Orthorhombic Mg4Sc4ZnAg from first principles

This crystal was modelled from Mg2Sc2Cu (I4/mmm) by replacing 50% of the Cu by Zn in an ordered pattern, then replacing Cu by Ag.

Method
The geometry is from r2SCAN (our DFT code, 500 eV cutoff) under symmetry constraints. Values from the hybrid HSE06 (our DFT code), PBEsol (our DFT code) and the machine-learned potential SevenNet-l3i5 follow a separate relaxation.

Computing times, on virtual CPUs of a shared AMD EPYC server
Method | k-points | One run
r2SCAN (our DFT code) | 7×7×7 | 79 s on 1 CPU
PBEsol (our DFT code) | 7×7×7 | 51 s on 1 CPU
r2SCAN (our DFT code, second run) | 7×7×7 | 53 s on 1 CPU
HSE06 (our DFT code) | 7×7×7 | 63 s on 12 CPUs
SevenNet-l3i5 | n/a | under 1 s on 1 CPU
One run is the wall time to compute the 10-atom cell from scratch, at fixed geometry with those k-points, plus any analysis of its bands, orbitals and charges, which differs between methods.

HSE06 tends to make a metal's bands too wide and its moments too large, so a GGA is often nearer to measurement. The density of states is a broadened average over interpolated bands, and can be 20% or more from the value at the Fermi level itself.

Structure
Orthorhombic, Cmmm (No. 65), with a = 4.808 Å, b = 18.736 Å, c = 4.808 Å
Mg 4i (0, 0.2003, 0), 4j (0, 0.2996, 1/2)
Sc 4i (0, 0.4124, 0), 4j (0, 0.0877, 1/2)
Zn 2a (0, 0, 0)
Ag 2c (0, 1/2, 1/2)

Properties
Property | r2SCAN | HSE06 | PBEsol | SevenNet-l3i5
Formation energy (eV/atom) | −0.151 | −0.144 | −0.138 | −0.150
Volume per atom (Å³) | 21.65 | 21.86 | 21.22 | 22.27
Bulk modulus (GPa) | n/a | 56 | 54 | 47
Density of states at E_F (states/eV per atom) | 0.90 | 0.54 | 1.17 | n/a
Shear modulus (GPa) | n/a | 34 | 22 | 17
Debye temperature from elasticity (K) | n/a | 371 | 299 | 267
Highest phonon at Γ (cm⁻¹) | 263 | 258 | 250 | 206

It has no band gap in r2SCAN, and the states at the Fermi level are mainly Sc d. It has none in HSE06 either. Local-orbital LDA in the program SIESTA has no result, as it relaxes the crystal to another structure.

Stability
At 0 K, r2SCAN finds no imaginary vibration at the zone centre.